Monoclinic WAsBr from first principles

The starting structure is that of WTe2 (Pmn2_1), with Te replaced by equal parts of As and Br in one ordered arrangement.

Method
GPAW relaxed the cell in PBE+D3(BJ), with GPAW's PBE PAW data sets, plane waves to 500 eV, Gaussian smearing of 0.1 eV, D3(BJ) dispersion.

Computing times, on virtual CPUs of a shared server
Method | k-points | One run
PBE+D3(BJ) (GPAW) | 5×9×3 | 2.1 min on 8 CPUs
One run is the wall time to compute the 12-atom cell from scratch, at fixed geometry with those k-points, plus any analysis of its bands, orbitals and charges, which differs between methods.

The density of states is a broadened average over interpolated bands, and can be 20% or more from the value at the Fermi level itself. The formation energy's elemental references include the Br2 molecule.

Structure
data_WAsBr
_symmetry_space_group_name_H-M 'Pm'
_symmetry_Int_Tables_number 6
_cell_length_a 6.034
_cell_length_b 3.258
_cell_length_c 12.386
_cell_angle_alpha 90
_cell_angle_beta 91.64
_cell_angle_gamma 90
loop_
_atom_site_label
_atom_site_fract_x
_atom_site_fract_y
_atom_site_fract_z
As1 0.1867 0 0.4041
As2 0.3085 0 0.8482
As3 0.6734 0 0.1168
As4 0.3368 0.5 0.6177
Br1 0.805 0.5 0.8941
Br2 0.6728 0.5 0.3489
Br3 0.8481 0 0.6652
Br4 0.1746 0.5 0.1663
W1 0.9528 0.5 0.5134
W2 0.0521 0 0.0139
W3 0.4194 0.5 0.9979
W4 0.5698 0 0.5041

Properties
Property | PBE+D3(BJ)
Formation energy (eV/atom) | 0.001
Volume per atom (Å³) | 20.29
Density of states within 0.4 eV of E_F (states/eV per atom) | 0.42

It has no band gap in PBE+D3(BJ), and the states at the Fermi level are mainly W d.